Relaxed structures: Cu3In2

Films of Cu3In2 with (0001) faces were cut to different thicknesses. Each has the bulk's composition, and bare surfaces. The in-plane lattice was held at the bulk's, and all atoms relaxed.

Cu3In2 (P-3m1), relaxed in r2SCAN+rVV10:
{"group": "P-3m1", "cell": {"a": 4.205, "c": 5.344}, "sites": [["Cu", "1a", 0, 0, 0], ["Cu", "2d", "1/3", "2/3", 0.1373], ["In", "2d", "1/3", "2/3", 0.6561]]}

The (0001) surface of Cu3In2 (P-3m1), 5.4 Å film, relaxed in r2SCAN:
5
Lattice="4.2276 0 0 -2.1138 3.6612 0 0 0 16.6993" pbc="T T F"
In 0 2.441 6.451
Cu 2.114 1.22 7.646
Cu 0 0 8.35
Cu 0 2.441 9.053
In 2.114 1.22 10.248

The (0001) surface of Cu3In2 (P-3m1), 5.4 Å film, relaxed in PBEsol:
5
Lattice="4.1996 0 0 -2.0998 3.637 0 0 0 16.6993" pbc="T T F"
In 0 2.425 6.46
Cu 2.1 1.212 7.633
Cu 0 0 8.35
Cu 0 2.425 9.066
In 2.1 1.212 10.239

The (0001) surface of Cu3In2 (P-3m1), 5.4 Å film, relaxed in r2SCAN+rVV10:
5
Lattice="4.2047 0 0 -2.1023 3.6414 0 0 0 16.6993" pbc="T T F"
In 0 2.428 6.457
Cu 2.102 1.214 7.641
Cu 0 0 8.35
Cu 0 2.428 9.058
In 2.102 1.214 10.242

The (0001) surface of Cu3In2 (P-3m1), 10.8 Å film, relaxed in r2SCAN:
10
Lattice="4.2276 0 0 -2.1138 3.6612 0 0 0 22.0772" pbc="T T F"
In 0 2.441 6.52
Cu 2.114 1.22 7.571
Cu 0 0 8.28
Cu 0 2.441 9.14
In 2.114 1.22 10.147
In 0 2.441 11.93
Cu 2.114 1.22 12.938
Cu 0 0 13.797
Cu 0 2.441 14.506
In 2.114 1.22 15.558

The (0001) surface of Cu3In2 (P-3m1), 10.8 Å film, relaxed in PBEsol:
10
Lattice="4.1996 0 0 -2.0998 3.637 0 0 0 22.0772" pbc="T T F"
In 0 2.425 6.525
Cu 2.1 1.212 7.589
Cu 0 0 8.302
Cu 0 2.425 9.139
In 2.1 1.212 10.158
In 0 2.425 11.919
Cu 2.1 1.212 12.938
Cu 0 0 13.775
Cu 0 2.425 14.489
In 2.1 1.212 15.552

The (0001) surface of Cu3In2 (P-3m1), 10.8 Å film, relaxed in r2SCAN+rVV10:
10
Lattice="4.2047 0 0 -2.1023 3.6414 0 0 0 22.0772" pbc="T T F"
In 0 2.428 6.531
Cu 2.102 1.214 7.586
Cu 0 0 8.303
Cu 0 2.428 9.144
In 2.102 1.214 10.155
In 0 2.428 11.922
Cu 2.102 1.214 12.933
Cu 0 0 13.774
Cu 0 2.428 14.491
In 2.102 1.214 15.547

The (0001) surface of Cu3In2 (P-3m1), 16.1 Å film, relaxed in r2SCAN:
15
Lattice="4.2276 0 0 -2.1138 3.6612 0 0 0 27.4552" pbc="T T F"
In 0 2.441 6.48
Cu 2.114 1.22 7.546
Cu 0 0 8.295
Cu 0 2.441 9.107
In 2.114 1.22 10.137
In 0 2.441 11.875
Cu 2.114 1.22 12.994
Cu 0 0 13.728
Cu 0 2.441 14.461
In 2.114 1.22 15.58
In 0 2.441 17.318
Cu 2.114 1.22 18.348
Cu 0 0 19.161
Cu 0 2.441 19.909
In 2.114 1.22 20.975

The (0001) surface of Cu3In2 (P-3m1), 16.1 Å film, relaxed in PBEsol:
15
Lattice="4.1996 0 0 -2.0998 3.637 0 0 0 27.4552" pbc="T T F"
In 0 2.425 6.489
Cu 2.1 1.212 7.572
Cu 0 0 8.325
Cu 0 2.425 9.114
In 2.1 1.212 10.154
In 0 2.425 11.878
Cu 2.1 1.212 12.997
Cu 0 0 13.728
Cu 0 2.425 14.458
In 2.1 1.212 15.577
In 0 2.425 17.301
Cu 2.1 1.212 18.341
Cu 0 0 19.131
Cu 0 2.425 19.883
In 2.1 1.212 20.966

The (0001) surface of Cu3In2 (P-3m1), 16.1 Å film, relaxed in r2SCAN+rVV10:
15
Lattice="4.2047 0 0 -2.1023 3.6414 0 0 0 27.4552" pbc="T T F"
In 0 2.428 6.505
Cu 2.102 1.214 7.573
Cu 0 0 8.333
Cu 0 2.428 9.124
In 2.102 1.214 10.158
In 0 2.428 11.88
Cu 2.102 1.214 12.997
Cu 0 0 13.728
Cu 0 2.428 14.458
In 2.102 1.214 15.575
In 0 2.428 17.297
Cu 2.102 1.214 18.331
Cu 0 0 19.123
Cu 0 2.428 19.882
In 2.102 1.214 20.95

The (0001) surface of Cu3In2 (P-3m1), 21.5 Å film, relaxed in r2SCAN:
20
Lattice="4.2276 0 0 -2.1138 3.6612 0 0 0 32.8331" pbc="T T F"
In 0 2.441 6.571
Cu 2.114 1.22 7.588
Cu 0 0 8.336
Cu 0 2.441 9.176
In 2.114 1.22 10.177
In 0 2.441 11.906
Cu 2.114 1.22 13.006
Cu 0 0 13.763
Cu 0 2.441 14.474
In 2.114 1.22 15.579
In 0 2.441 17.254
Cu 2.114 1.22 18.359
Cu 0 0 19.07
Cu 0 2.441 19.827
In 2.114 1.22 20.927
In 0 2.441 22.656
Cu 2.114 1.22 23.657
Cu 0 0 24.497
Cu 0 2.441 25.245
In 2.114 1.22 26.262

The (0001) surface of Cu3In2 (P-3m1), 21.5 Å film, relaxed in PBEsol:
20
Lattice="4.1996 0 0 -2.0998 3.637 0 0 0 32.8331" pbc="T T F"
In 0 2.425 6.578
Cu 2.1 1.212 7.615
Cu 0 0 8.372
Cu 0 2.425 9.183
In 2.1 1.212 10.198
In 0 2.425 11.912
Cu 2.1 1.212 13.016
Cu 0 0 13.769
Cu 0 2.425 14.476
In 2.1 1.212 15.582
In 0 2.425 17.251
Cu 2.1 1.212 18.358
Cu 0 0 19.064
Cu 0 2.425 19.817
In 2.1 1.212 20.921
In 0 2.425 22.635
Cu 2.1 1.212 23.65
Cu 0 0 24.461
Cu 0 2.425 25.218
In 2.1 1.212 26.255

The (0001) surface of Cu3In2 (P-3m1), 21.5 Å film, relaxed in r2SCAN+rVV10:
20
Lattice="4.2047 0 0 -2.1023 3.6414 0 0 0 32.8331" pbc="T T F"
In 0 2.428 6.598
Cu 2.102 1.214 7.625
Cu 0 0 8.386
Cu 0 2.428 9.198
In 2.102 1.214 10.207
In 0 2.428 11.922
Cu 2.102 1.214 13.019
Cu 0 0 13.774
Cu 0 2.428 14.481
In 2.102 1.214 15.584
In 0 2.428 17.249
Cu 2.102 1.214 18.352
Cu 0 0 19.059
Cu 0 2.428 19.814
In 2.102 1.214 20.911
In 0 2.428 22.627
Cu 2.102 1.214 23.635
Cu 0 0 24.447
Cu 0 2.428 25.209
In 2.102 1.214 26.235
